Tetragonal BeZnPb2As4 from first principles

This crystal was built from BeZnSn2As4 (I-42m) by replacing Sn by Pb.

How was it computed?
r2SCAN: meta-GGA DFT (VASP), gave the structure
PBEsol: plane-wave DFT (VASP), relaxed for itself
MACE-MPA-0: machine-learned potential, relaxed for itself
HLE17: meta-GGA DFT (VASP), at the r2SCAN geometry

Computing times, on virtual CPUs of a shared Intel Xeon server
Method | k-points | One run
r2SCAN (VASP) | 8×8×8 | 4 min on 6 CPUs
PBEsol (VASP) | 8×8×8 | 3.2 min on 1 CPU
SCAN (VASP) | 8×8×8 | 3.2 min on 16 CPUs
HLE17 (VASP) | 8×8×8 | 12 min on 2 CPUs
HSE06 (VASP) | 8×8×8 | 64 min on 16 CPUs
MACE-MPA-0 | n/a | under 1 s on 1 CPU
One run is the wall time to compute the 8-atom cell from scratch, at fixed geometry with those k-points, plus any analysis of its bands, orbitals and charges, which differs between methods. HSE06 (VASP) takes its exact exchange from every second k-point along each axis.

Optical values are for the mean permittivity over polarisations, from direct transitions, broadened by 0.1 eV or more, and lack excitons, local fields and phonons. They have a k-mesh of their own (12×12×12), which can leave them a few per cent off. Free electrons have Gaussian fillings of 0.2 eV here, and an assumed damping of 0.1 eV. In tests on known metals, the reflectance of orange or red light was typically 5 points off, but up to 30 in coloured ones such as copper and gold. In tests on known crystals, the index and extinction at 193 nm were typically 0.1 off, and at times 0.6. HLE17 is the meta-GGA TPSS with its exchange raised by a quarter and its correlation halved, for band gaps. The density of states is a broadened average over interpolated bands, and can be 20% or more from the value at the Fermi level itself.

What does the calculation predict?
Property | Method and value
Formation energy (eV/atom) | r2SCAN gives −0.115, PBEsol gives 0.018, MACE-MPA-0 gives −0.002
Volume per atom (Å³) | r2SCAN gives 25.07, PBEsol gives 24.71, MACE-MPA-0 gives 25.45
Reflectance at 589 nm (%) | r2SCAN gives 42.4, PBEsol gives 42.4, HLE17 gives 42.1
Refractive index at 589 nm | r2SCAN gives 3.50, PBEsol gives 3.45, HLE17 gives 3.04
Extinction coefficient at 193 nm | r2SCAN gives 2.32, PBEsol gives 2.20, HLE17 gives 2.19
Bulk modulus (GPa) | MACE-MPA-0 gives 59
Density of states at E_F (states/eV per atom) | r2SCAN gives 0.05, PBEsol gives 0.08, HLE17 gives 0.05

It has no band gap in r2SCAN, and the states at the Fermi level are mainly As p. It has none in HSE06 either.

What is known of its stability?
At 0 K, MACE-MPA-0 finds no imaginary vibration in a supercell of 64 atoms.

Where are the atoms?
The crystal is tetragonal (I-42m). Its primitive cell in extended XYZ format, in Å:
8
Lattice="-2.9495 2.9495 5.7627 2.9495 -2.9495 5.7627 2.9495 2.9495 -5.7627" pbc="T T T"
Be 0 0 0
Zn 0 0 5.763
As -1.555 1.555 6.925
As 1.555 1.555 4.601
As 1.555 -1.555 6.925
As 1.394 1.394 -1.162
Pb 2.949 0 2.881
Pb 0 2.949 2.881